Computed properties of InAl4NAs4 (R3m)

This crystal was built from InAl4NP4 (R3m; itself made from AlP by substitution) by replacing P by As.

Method
We optimised the atoms and lattice with plane-wave r2SCAN in VASP, keeping the symmetry. For comparison we relaxed it with PBEsol (VASP) and the machine-learned potential PET-OMat-S.

Computing times, on virtual CPUs of a shared Intel Xeon server
Method | k-points | One run
r2SCAN (VASP) | 10×10×10 | 4.3 min on 6 CPUs
PBEsol (VASP) | 10×10×10 | 2.6 min on 4 CPUs
HSE06 (VASP) | 5×5×5 | 34 min on 16 CPUs
PET-OMat-S | n/a | under 1 s on 1 CPU
One run is the wall time to compute the 10-atom cell from scratch, at fixed geometry with those k-points, plus any analysis of its bands, orbitals and charges, which differs between methods.

A machine-learned potential finds that this structure, once disturbed, distorts and gains at least 111 meV per atom.

Structure
The crystal is trigonal (R3m). Its primitive cell in POSCAR format:
InAl4NAs4
1.0
1.9542 3.3847 0
-1.9542 3.3847 0
0 -2.2565 16.0449
N Al As In
1 4 4 1
Direct
0.4486 0.4486 0.3459
0.0067 0.0067 0.0201
0.1934 0.1934 0.5802
0.7917 0.7917 0.375
0.4097 0.4097 0.2291
0.6554 0.6554 0.9661
0.2438 0.2438 0.7315
0.8422 0.8422 0.5266
0.0574 0.0574 0.1722
0.6011 0.6011 0.8034

In has 4 As at 2.53 to 2.61 Å.

Properties
Property | r2SCAN | PBEsol | PET-OMat-S
Formation energy (eV/atom) | −0.463 | −0.300 | −0.322
Volume per atom (Å³) | 21.23 | 21.20 | 21.82

It has no band gap in r2SCAN. LMBJ in the program VASP has no result, as it failed a test of convergence.

Stability
At 0 K, PET-OMat-S finds it unstable against strain.